Relaxed structures: Hf

In pure Hf, a fraction x of the Hf atoms was replaced by Ti. Every composition used one cell of 4 atoms, and the atoms and the lattice relaxed.

Hf (Cmcm), relaxed in PBEsol (VASP):
{"group": "Cmcm", "cell": {"a": 3.153, "b": 5.47, "c": 4.993}, "sites": [["Hf", "4c", 0, 0.3336, 0.25]]}

Hf3Ti (Imm2), relaxed in PBEsol (VASP):
{"group": "Imm2", "cell": {"a": 3.106, "b": 9.785, "c": 5.365}, "sites": [["Hf", "2a", 0, 0, 0.3254], ["Hf", "4d", 0, 0.2455, 0.6681], ["Ti", "2b", 0, 0.5, 0.3384]]}

HfTi (C2/m), relaxed in PBEsol (VASP):
{"group": "C2/m", "cell": {"a": 10.892, "b": 3.06, "c": 5.211, "beta": 118.05}, "sites": [["Hf", "4i", 0.1212, 0.5, 0.2987], ["Ti", "4i", 0.13, 0, 0.7981]]}

HfTi3 (Imm2), relaxed in PBEsol (VASP):
{"group": "Imm2", "cell": {"a": 2.987, "b": 9.377, "c": 5.12}, "sites": [["Hf", "2a", 0, 0, 0.3254], ["Ti", "2b", 0, 0.5, 0.3343], ["Ti", "4d", 0, 0.246, 0.6701]]}

Ti (Cmcm), relaxed in PBEsol (VASP):
{"group": "Cmcm", "cell": {"a": 2.895, "b": 5.014, "c": 4.584}, "sites": [["Ti", "4c", 0, 0.3332, 0.25]]}
